Hexagonal ScPd2Zn3 from first principles

The starting structure is a calculated one from the Alexandria database (agm002354662).

How was it computed?
We optimised the atoms and lattice with plane-wave PBEsol in our DFT code, keeping the symmetry. For comparison we relaxed it with the machine-learned potential SevenNet-0.

Computing times, on virtual CPUs of a shared AMD EPYC server
Method | k-points | One run
PBEsol (our DFT code) | 9×9×9 | 23 s on 1 CPU
r2SCAN (our DFT code) | 9×9×9 | 35 s on 1 CPU
MS-B86bl (VASP) | 9×9×9 | not given
HSE06 (our DFT code) | 7×7×7 | 36 s on 4 CPUs
SevenNet-0 | n/a | under 1 s on 1 CPU
One run is the wall time to compute the 6-atom cell from scratch, at fixed geometry with those k-points, plus any analysis of its bands, orbitals and charges, which differs between methods.

The plasma energy is the unscreened one, from the bands' slopes on the Fermi surface, which was sampled on a fine grid of its own, and not on the k-mesh. It is not the plasmon's energy, which is shifted by transitions between bands. Among metals that have been measured, Drude fits to optical data mostly come within 10% of such values for simple and noble metals. They are up to about 40% lower for transition metals and their compounds, and lower still for strongly correlated ones. The mean over directions is a root mean square. The resistivity is only the part that phonons cause in a perfect, ordered crystal, by the Boltzmann equation with harmonic phonons and no thermal expansion. In tests, half of 74 compounds measured 1.1 to 2 times r2SCAN's value, or 1.2 to 2.1 times PBEsol's, in part from their defects. A quarter measured more, carbides often several times as much, and a few about a third less than was computed. The mean over directions is the inverse of the mean conductivity, and is near a polycrystal's value.

Where are the atoms?
The crystal is hexagonal (P6/mmm). Its primitive cell in fractional coordinates:
a, b, c = 5.044, 5.044, 4.284 Å; α, β, γ = 90°, 90°, 120°
Sc 0 0 0
Zn 0.5 0 0.5
Zn 0.5 0.5 0.5
Zn 0 0.5 0.5
Pd 0.3333 0.6667 0
Pd 0.6667 0.3333 0

What does the calculation predict?
Property | Method and value
Formation energy (eV/atom) | PBEsol gives −0.571, SevenNet-0 gives −0.589
Volume per atom (Å³) | PBEsol gives 15.73, SevenNet-0 gives 16.59
Resistivity from phonons at 300 K (mean over directions), in μΩ cm | PBEsol gives 14.7
Drude plasma energy (mean over directions), in eV | PBEsol gives 5.97

It has no band gap in PBEsol. It has none in HSE06 either.

What is known of its stability?
At 0 K, PBEsol finds no imaginary vibration in a supercell of 72 atoms, though SevenNet-0 finds it unstable, with imaginary vibration at the zone centre (down to 58i cm⁻¹).